Monoclinic Hf10PbSi from first principles

Hf10PbSi was derived from Ti5Si (Cmmm) by replacing 50% of the Si by Pb in an ordered pattern, then replacing Ti by Hf.

r2SCAN: meta-GGA DFT, gave the structure
HSE06: hybrid DFT, relaxed for itself
PBEsol: plane-wave DFT, relaxed for itself
HSE12s: hybrid DFT, relaxed for itself

Computing times, on virtual CPUs of a shared AMD EPYC server
Method | k-points | One run
r2SCAN | 6×6×5 | 2.5 min on 2 CPUs
PBEsol | 6×6×5 | 2.1 min on 1 CPU
r2SCAN (second run) | 6×6×5 | 75 s on 2 CPUs
HSE12s | 6×6×5 | 1.9 min on 16 CPUs
HSE06 | 6×6×5 | 1.7 min on 16 CPUs
One run is the wall time to compute the 12-atom cell from scratch, at fixed geometry with those k-points, plus any analysis of its bands, orbitals and charges, which differs between methods.

HSE06 tends to make a metal's bands too wide and its moments too large, so a GGA is often nearer to measurement. HSE12s tends to make a metal's bands too wide and its moments too large, so a GGA is often nearer to measurement. HSE12s is a refit of the screened hybrid HSE06, with more exact exchange of half the range. The density of states is a broadened average over interpolated bands, and can be 20% or more from the value at the Fermi level itself.

data_Hf10PbSi
_symmetry_space_group_name_H-M 'C2/m'
_symmetry_Int_Tables_number 12
_cell_length_a 8.695
_cell_length_b 8.403
_cell_length_c 7.359
_cell_angle_alpha 90
_cell_angle_beta 107.18
_cell_angle_gamma 90
loop_
_atom_site_label
_atom_site_fract_x
_atom_site_fract_y
_atom_site_fract_z
Pb1 0 0 0
Si1 0 0.5 0
Hf1 0.25 0.25 0
Hf2 0.0823 0.261 0.3294
Hf3 0.1608 0 0.6566
Hf4 0.3319 0 0.3435

At 0 K, r2SCAN finds no imaginary vibration at the zone centre.

Property | r2SCAN | HSE06 | PBEsol | HSE12s
Formation energy (eV/atom) | −0.091 | −0.074 | −0.109 | n/a
Volume per atom (Å³) | 21.41 | 21.72 | 20.75 | 21.83
Bulk modulus (GPa) | n/a | n/a | 113 | n/a
Density of states within 0.4 eV of E_F (states/eV per atom) | 0.86 | 0.61 | 0.98 | 0.67
Shear modulus (GPa) | n/a | n/a | 47 | n/a
Debye temperature from elasticity (K) | n/a | n/a | 227 | n/a

It has no band gap in r2SCAN, and the states at the Fermi level are mainly Hf d. It has none in HSE12s or HSE06 either. The machine-learned potential SevenNet-0 has no result, as it relaxes the crystal to another structure.